Relaxed structures: Au

In pure Au, one Au atom in 27 was replaced by V, Mo or W. All runs used one cell of 27 atoms, in which the atoms and the lattice relaxed.

Au (Fm-3m), relaxed in HISS:
{"group": "Fm-3m", "cell": {"a": 4.122}, "sites": [["Au", "4a", 0, 0, 0]]}

V substituting for Au in Au (Fm-3m), 1 in 27, spin-polarized, relaxed in r2SCAN:
{"group": "Fm-3m", "cell": {"a": 12.356}, "sites": [["Au", "24e", 0, 0, 0.3337], ["Au", "32f", 0.1668, 0.1668, 0.3332], ["Au", "48h", 0, 0.1648, 0.1648], ["V", "4a", 0, 0, 0]]}

V substituting for Au in Au (Fm-3m), 1 in 27, spin-polarized, relaxed in PBEsol:
{"group": "Fm-3m", "cell": {"a": 12.23}, "sites": [["Au", "24e", 0, 0, 0.3337], ["Au", "32f", 0.1668, 0.1668, 0.3332], ["Au", "48h", 0, 0.1648, 0.1648], ["V", "4a", 0, 0, 0]]}

Mo substituting for Au in Au (Fm-3m), 1 in 27, spin-polarized, relaxed in r2SCAN:
{"group": "Fm-3m", "cell": {"a": 12.377}, "sites": [["Au", "24e", 0, 0, 0.334], ["Au", "32f", 0.1667, 0.1667, 0.3333], ["Au", "48h", 0, 0.1658, 0.1658], ["Mo", "4a", 0, 0, 0]]}

Mo substituting for Au in Au (Fm-3m), 1 in 27, spin-polarized, relaxed in PBEsol:
{"group": "Fm-3m", "cell": {"a": 12.245}, "sites": [["Au", "24e", 0, 0, 0.334], ["Au", "32f", 0.1667, 0.1667, 0.3333], ["Au", "48h", 0, 0.1655, 0.1655], ["Mo", "4a", 0, 0, 0]]}

W substituting for Au in Au (Fm-3m), 1 in 27, relaxed in r2SCAN:
{"group": "Fm-3m", "cell": {"a": 12.36}, "sites": [["Au", "24e", 0, 0, 0.3347], ["Au", "32f", 0.1666, 0.1666, 0.3334], ["Au", "48h", 0, 0.1643, 0.1643], ["W", "4a", 0, 0, 0]]}

W substituting for Au in Au (Fm-3m), 1 in 27, relaxed in PBEsol:
{"group": "Fm-3m", "cell": {"a": 12.238}, "sites": [["Au", "24e", 0, 0, 0.3344], ["Au", "32f", 0.1666, 0.1666, 0.3334], ["Au", "48h", 0, 0.1647, 0.1647], ["W", "4a", 0, 0, 0]]}

W substituting for Au in Au (Fm-3m), 1 in 27, relaxed in HISS:
{"group": "Fm-3m", "cell": {"a": 12.353}, "sites": [["Au", "24e", 0, 0, 0.3345], ["Au", "32f", 0.1666, 0.1666, 0.3334], ["Au", "48h", 0, 0.1643, 0.1643], ["W", "4a", 0, 0, 0]]}

W substituting for Au in Au (Fm-3m), 1 in 27, relaxed in HSE06:
{"group": "Fm-3m", "cell": {"a": 12.364}, "sites": [["Au", "24e", 0, 0, 0.3346], ["Au", "32f", 0.1666, 0.1666, 0.3334], ["Au", "48h", 0, 0.1643, 0.1643], ["W", "4a", 0, 0, 0]]}
